Monoclinic NiSn6Bi from first principles

The starting structure is a calculated one from the Alexandria database (agm005801763).

Method
The geometry is from r2SCAN (500 eV cutoff) under symmetry constraints. Single-point runs followed with the hybrid HSE06. Values from PBEsol follow a separate relaxation.

Computing times, on virtual CPUs of a shared AMD EPYC server
Method | k-points | One run
r2SCAN | 5×5×5 | 2.7 min on 2 CPUs
PBEsol | 5×5×5 | 2 min on 2 CPUs
r2SCAN+rVV10 | 5×5×5 | 1.9 min on 4 CPUs
HSE06 | 5×5×5 | 3 min on 16 CPUs
HISS | 5×5×5 | 1.9 min on 16 CPUs
One run is the wall time to compute the 16-atom cell from scratch, at fixed geometry with those k-points, plus any analysis of its bands, orbitals and charges, which differs between methods.

The properties listed below are for a state with no moment on Ni. HSE06 tends to make a metal's bands too wide and its moments too large, so a GGA is often nearer to measurement. The density of states is a broadened average over interpolated bands, and can be 20% or more from the value at the Fermi level itself.

Structure
The crystal is monoclinic (C2/m). Its primitive cell in extended XYZ format, in Å:
16
Lattice="6.962 -4.7062 0.0258 6.962 4.7062 0.0258 -6.6451 0 7.0403" pbc="T T T"
Ni 3.481 2.353 0.013
Ni 3.481 -2.353 0.013
Sn -0.137 0 1.616
Sn 7.416 0 5.476
Sn 2.512 0 0.311
Sn 4.767 0 6.781
Sn 1.566 -1.482 6.247
Sn 5.713 1.482 0.845
Sn 5.713 -1.482 0.845
Sn 1.566 1.482 6.247
Sn 4.414 -3.229 4.798
Sn 2.865 3.229 2.294
Sn 2.865 -3.229 2.294
Sn 4.414 3.229 4.798
Bi 0.158 2.353 3.533
Bi 0.158 -2.353 3.533

Properties
Property | Method and value
Formation energy (eV/atom) | r2SCAN gives 0.088, PBEsol gives −0.009
Volume per atom (Å³) | r2SCAN gives 28.94, PBEsol gives 28.20
Bulk modulus (GPa) | PBEsol gives 51
Density of states within 0.4 eV of E_F (states/eV per atom) | r2SCAN gives 0.44, HSE06 gives 0.39, PBEsol gives 0.47

It has no band gap in r2SCAN. It has none in HSE06 or HISS either.

Stability
At 0 K, PBEsol finds no imaginary vibration at the zone centre, though the machine-learned potential SevenNet-l3i5 finds a vibration that is very soft or unstable. In r2SCAN it is unstable against its elements.